Relaxed structures: In2Al3As4Sb

In In2Al3As4Sb, every Al atom was replaced by B or Ga. Each began in the structure of In2Al3As4Sb, and the atoms and the lattice relaxed within its symmetry.

In2Al3As4Sb (Cm), relaxed in SOGGA (VASP):
{"group": "Cm", "cell": {"a": 13.798, "b": 4.19, "c": 10.227, "beta": 119.27}, "sites": [["Al", "2a", 0.0014, 0, 0.9973], ["Al", "2a", 0.2161, 0, 0.829], ["Al", "2a", 0.2955, 0.5, 0.1924], ["As", "2a", 0.1995, 0, 0.059], ["As", "2a", 0.2979, 0.5, 0.4336], ["As", "2a", 0.4063, 0, 0.8659], ["As", "2a", 0.4845, 0.5, 0.2256], ["In", "2a", 0.093, 0.5, 0.3813], ["In", "2a", 0.3927, 0, 0.6002], ["Sb", "2a", 0.1132, 0.5, 0.6656]]}

In2Al3As4Sb (Cm), relaxed in r2SCAN+D3(BJ)-ATM (our DFT code):
{"group": "Cm", "cell": {"a": 13.8, "b": 4.188, "c": 10.242, "beta": 119.17}, "sites": [["Al", "2a", 0.2047, 0, 0.8078], ["Al", "2a", 0.2839, 0.5, 0.1713], ["Al", "2a", 0.4985, 0.5, 0.002], ["As", "2a", 0.0159, 0, 0.7747], ["As", "2a", 0.0937, 0.5, 0.1335], ["As", "2a", 0.2022, 0, 0.5674], ["As", "2a", 0.3007, 0.5, 0.9419], ["In", "2a", 0.1071, 0.5, 0.3997], ["In", "2a", 0.407, 0, 0.6182], ["Sb", "2a", 0.3862, 0, 0.3334]]}

In2Al3As4Sb (Cm), relaxed in HSE06 (our DFT code):
{"group": "Cm", "cell": {"a": 13.857, "b": 4.205, "c": 10.279, "beta": 119.18}, "sites": [["Al", "2a", 0.0013, 0, 0.998], ["Al", "2a", 0.2157, 0, 0.8281], ["Al", "2a", 0.2954, 0.5, 0.1923], ["As", "2a", 0.1993, 0, 0.0579], ["As", "2a", 0.2979, 0.5, 0.4331], ["As", "2a", 0.406, 0, 0.8659], ["As", "2a", 0.4846, 0.5, 0.2261], ["In", "2a", 0.0932, 0.5, 0.382], ["In", "2a", 0.3931, 0, 0.6002], ["Sb", "2a", 0.1136, 0.5, 0.6663]]}

In2Al3As4Sb (Cm), relaxed in LC-ωPBE (our DFT code):
{"group": "Cm", "cell": {"a": 13.659, "b": 4.136, "c": 10.127, "beta": 119.17}, "sites": [["Al", "2a", 0.2038, 0, 0.8064], ["Al", "2a", 0.2849, 0.5, 0.173], ["Al", "2a", 0.4986, 0.5, 0.002], ["As", "2a", 0.0141, 0, 0.7724], ["As", "2a", 0.0943, 0.5, 0.1355], ["As", "2a", 0.2022, 0, 0.5655], ["As", "2a", 0.3003, 0.5, 0.942], ["In", "2a", 0.1073, 0.5, 0.4], ["In", "2a", 0.4064, 0, 0.6176], ["Sb", "2a", 0.3881, 0, 0.3357]]}

In2Al3As4Sb (Cm), relaxed in LDA (CP2K):
{"group": "Cm", "cell": {"a": 13.726, "b": 4.166, "c": 10.174, "beta": 119.26}, "sites": [["Al", "2a", 0.2045, 0, 0.8076], ["Al", "2a", 0.2847, 0.5, 0.1724], ["Al", "2a", 0.4984, 0.5, 0.0023], ["As", "2a", 0.0155, 0, 0.7744], ["As", "2a", 0.0941, 0.5, 0.1336], ["As", "2a", 0.202, 0, 0.5668], ["As", "2a", 0.3006, 0.5, 0.942], ["In", "2a", 0.1069, 0.5, 0.3994], ["In", "2a", 0.4067, 0, 0.6178], ["Sb", "2a", 0.3866, 0, 0.3337]]}

In2B3As4Sb (Cm), relaxed in PBEsol (our DFT code):
{"group": "Cm", "cell": {"a": 12.173, "b": 3.717, "c": 9.492, "beta": 116.32}, "sites": [["As", "2a", 0.0374, 0, 0.8043], ["As", "2a", 0.0908, 0.5, 0.1128], ["As", "2a", 0.2016, 0, 0.6071], ["As", "2a", 0.3078, 0.5, 0.9485], ["B", "2a", 0.2169, 0, 0.8326], ["B", "2a", 0.2727, 0.5, 0.1456], ["B", "2a", 0.4987, 0.5, 0.9985], ["In", "2a", 0.106, 0.5, 0.3985], ["In", "2a", 0.4132, 0, 0.6114], ["Sb", "2a", 0.3548, 0, 0.2908]]}

In2B3As4Sb (Cm), relaxed in HSE06 (our DFT code):
{"group": "Cm", "cell": {"a": 12.257, "b": 3.748, "c": 9.468, "beta": 116.62}, "sites": [["As", "2a", 0.0367, 0, 0.8017], ["As", "2a", 0.0919, 0.5, 0.1142], ["As", "2a", 0.2016, 0, 0.6047], ["As", "2a", 0.3075, 0.5, 0.9481], ["B", "2a", 0.2162, 0, 0.8311], ["B", "2a", 0.2734, 0.5, 0.1473], ["B", "2a", 0.4996, 0.5, 0.9984], ["In", "2a", 0.1049, 0.5, 0.3994], ["In", "2a", 0.4127, 0, 0.6132], ["Sb", "2a", 0.3557, 0, 0.2918]]}

In2B3As4Sb (Cm), relaxed in LDA (CP2K):
{"group": "Cm", "cell": {"a": 12.11, "b": 3.701, "c": 9.411, "beta": 116.44}, "sites": [["As", "2a", 0.1922, 0, 0.0516], ["As", "2a", 0.2984, 0.5, 0.3936], ["As", "2a", 0.4089, 0, 0.8871], ["As", "2a", 0.4628, 0.5, 0.1964], ["B", "2a", 0.0012, 0, 0.0016], ["B", "2a", 0.2268, 0, 0.8534], ["B", "2a", 0.2833, 0.5, 0.1677], ["In", "2a", 0.087, 0.5, 0.3885], ["In", "2a", 0.3946, 0, 0.6014], ["Sb", "2a", 0.1447, 0.5, 0.7088]]}

In2Ga3As4Sb (Cm), relaxed in r2SCAN (our DFT code):
{"group": "Cm", "cell": {"a": 13.838, "b": 4.195, "c": 10.286, "beta": 119.03}, "sites": [["As", "2a", 0.1991, 0, 0.057], ["As", "2a", 0.2979, 0.5, 0.4323], ["As", "2a", 0.4051, 0, 0.865], ["As", "2a", 0.4851, 0.5, 0.2269], ["Ga", "2a", 0.0011, 0, 0.9981], ["Ga", "2a", 0.2153, 0, 0.8282], ["Ga", "2a", 0.2953, 0.5, 0.1917], ["In", "2a", 0.0935, 0.5, 0.3827], ["In", "2a", 0.393, 0, 0.6001], ["Sb", "2a", 0.1145, 0.5, 0.668]]}

In2Ga3As4Sb (Cm), relaxed in PBEsol (our DFT code):
{"group": "Cm", "cell": {"a": 13.802, "b": 4.185, "c": 10.256, "beta": 119.07}, "sites": [["As", "2a", 0.0147, 0, 0.7732], ["As", "2a", 0.0949, 0.5, 0.1351], ["As", "2a", 0.202, 0, 0.5673], ["As", "2a", 0.3008, 0.5, 0.9427], ["Ga", "2a", 0.2046, 0, 0.8083], ["Ga", "2a", 0.2848, 0.5, 0.1718], ["Ga", "2a", 0.4988, 0.5, 0.0023], ["In", "2a", 0.1071, 0.5, 0.3998], ["In", "2a", 0.4065, 0, 0.6173], ["Sb", "2a", 0.3858, 0, 0.3323]]}

In2Ga3As4Sb (Cm), relaxed in SOGGA (VASP):
{"group": "Cm", "cell": {"a": 13.752, "b": 4.171, "c": 10.222, "beta": 119.07}, "sites": [["As", "2a", 0.0149, 0, 0.7735], ["As", "2a", 0.0948, 0.5, 0.1348], ["As", "2a", 0.2019, 0, 0.5675], ["As", "2a", 0.3008, 0.5, 0.9425], ["Ga", "2a", 0.2047, 0, 0.8085], ["Ga", "2a", 0.2846, 0.5, 0.1713], ["Ga", "2a", 0.4987, 0.5, 0.0024], ["In", "2a", 0.1073, 0.5, 0.3997], ["In", "2a", 0.4066, 0, 0.6175], ["Sb", "2a", 0.3857, 0, 0.3322]]}

In2Ga3As4Sb (Cm), relaxed in r2SCAN+D3(BJ)-ATM (our DFT code):
{"group": "Cm", "cell": {"a": 13.781, "b": 4.178, "c": 10.247, "beta": 119.02}, "sites": [["As", "2a", 0.1991, 0, 0.0572], ["As", "2a", 0.2979, 0.5, 0.4322], ["As", "2a", 0.4052, 0, 0.8652], ["As", "2a", 0.485, 0.5, 0.2266], ["Ga", "2a", 0.0012, 0, 0.998], ["Ga", "2a", 0.2154, 0, 0.8284], ["Ga", "2a", 0.2952, 0.5, 0.1916], ["In", "2a", 0.0934, 0.5, 0.3826], ["In", "2a", 0.393, 0, 0.6001], ["Sb", "2a", 0.1145, 0.5, 0.668]]}

In2Ga3As4Sb (Cm), relaxed in HSE06 (our DFT code):
{"group": "Cm", "cell": {"a": 13.86, "b": 4.201, "c": 10.297, "beta": 119.07}, "sites": [["As", "2a", 0.1992, 0, 0.0569], ["As", "2a", 0.298, 0.5, 0.4331], ["As", "2a", 0.4049, 0, 0.8645], ["As", "2a", 0.4858, 0.5, 0.2277], ["Ga", "2a", 0.0011, 0, 0.9981], ["Ga", "2a", 0.2149, 0, 0.8273], ["Ga", "2a", 0.2956, 0.5, 0.1921], ["In", "2a", 0.0938, 0.5, 0.383], ["In", "2a", 0.3931, 0, 0.6], ["Sb", "2a", 0.1138, 0.5, 0.6671]]}

In2Ga3As4Sb (Cm), relaxed in LC-ωPBE (our DFT code):
{"group": "Cm", "cell": {"a": 13.583, "b": 4.107, "c": 10.098, "beta": 118.98}, "sites": [["As", "2a", 0.1992, 0, 0.0569], ["As", "2a", 0.2979, 0.5, 0.4329], ["As", "2a", 0.405, 0, 0.8644], ["As", "2a", 0.4857, 0.5, 0.2276], ["Ga", "2a", 0.0012, 0, 0.9981], ["Ga", "2a", 0.2149, 0, 0.8274], ["Ga", "2a", 0.2955, 0.5, 0.192], ["In", "2a", 0.0938, 0.5, 0.3833], ["In", "2a", 0.3931, 0, 0.6002], ["Sb", "2a", 0.1137, 0.5, 0.6671]]}

In2Ga3As4Sb (Cm), relaxed in LDA (CP2K):
{"group": "Cm", "cell": {"a": 13.709, "b": 4.156, "c": 10.185, "beta": 119.1}, "sites": [["As", "2a", 0.0146, 0, 0.7729], ["As", "2a", 0.0951, 0.5, 0.1351], ["As", "2a", 0.2019, 0, 0.5673], ["As", "2a", 0.3009, 0.5, 0.943], ["Ga", "2a", 0.2046, 0, 0.8085], ["Ga", "2a", 0.2852, 0.5, 0.1725], ["Ga", "2a", 0.4988, 0.5, 0.0022], ["In", "2a", 0.1068, 0.5, 0.3997], ["In", "2a", 0.4063, 0, 0.6167], ["Sb", "2a", 0.3859, 0, 0.3323]]}

In2Ga3As4Sb (Cm), held on the lattice of In2Al3As4Sb, relaxed in r2SCAN (our DFT code):
{"group": "Cm", "cell": {"a": 13.853, "b": 4.205, "c": 10.28, "beta": 119.17}, "sites": [["As", "2a", 0.0149, 0, 0.773], ["As", "2a", 0.0949, 0.5, 0.1349], ["As", "2a", 0.2021, 0, 0.5676], ["As", "2a", 0.3008, 0.5, 0.9429], ["Ga", "2a", 0.2047, 0, 0.8083], ["Ga", "2a", 0.2847, 0.5, 0.1719], ["Ga", "2a", 0.4989, 0.5, 0.0019], ["In", "2a", 0.107, 0.5, 0.4], ["In", "2a", 0.4065, 0, 0.6175], ["Sb", "2a", 0.3856, 0, 0.3319]]}

In2Ga3As4Sb (Cm), held on the lattice of In2Al3As4Sb, relaxed in PBEsol (our DFT code):
{"group": "Cm", "cell": {"a": 13.826, "b": 4.199, "c": 10.249, "beta": 119.26}, "sites": [["As", "2a", 0.0148, 0, 0.7731], ["As", "2a", 0.0949, 0.5, 0.1349], ["As", "2a", 0.202, 0, 0.5672], ["As", "2a", 0.3008, 0.5, 0.9426], ["Ga", "2a", 0.2046, 0, 0.8084], ["Ga", "2a", 0.2847, 0.5, 0.1719], ["Ga", "2a", 0.4988, 0.5, 0.0023], ["In", "2a", 0.1071, 0.5, 0.3999], ["In", "2a", 0.4065, 0, 0.6175], ["Sb", "2a", 0.3858, 0, 0.3322]]}

In2Ga3As4Sb (Cm), held on the lattice of In2Al3As4Sb, relaxed in HSE06 (our DFT code):
{"group": "Cm", "cell": {"a": 13.857, "b": 4.206, "c": 10.278, "beta": 119.19}, "sites": [["As", "2a", 0.0143, 0, 0.7723], ["As", "2a", 0.0951, 0.5, 0.1354], ["As", "2a", 0.2021, 0, 0.5668], ["As", "2a", 0.3007, 0.5, 0.943], ["Ga", "2a", 0.2044, 0, 0.8079], ["Ga", "2a", 0.2851, 0.5, 0.1727], ["Ga", "2a", 0.4989, 0.5, 0.002], ["In", "2a", 0.107, 0.5, 0.4001], ["In", "2a", 0.4063, 0, 0.6172], ["Sb", "2a", 0.3862, 0, 0.3327]]}

In2Ga3As4Sb (Cm), held on the lattice of In2Al3As4Sb, relaxed in LDA (CP2K):
{"group": "Cm", "cell": {"a": 13.725, "b": 4.167, "c": 10.173, "beta": 119.27}, "sites": [["As", "2a", 0.0146, 0, 0.7728], ["As", "2a", 0.095, 0.5, 0.1349], ["As", "2a", 0.2019, 0, 0.5672], ["As", "2a", 0.3008, 0.5, 0.9429], ["Ga", "2a", 0.2046, 0, 0.8085], ["Ga", "2a", 0.2852, 0.5, 0.1726], ["Ga", "2a", 0.4987, 0.5, 0.0023], ["In", "2a", 0.1069, 0.5, 0.3998], ["In", "2a", 0.4063, 0, 0.6169], ["Sb", "2a", 0.3859, 0, 0.3322]]}
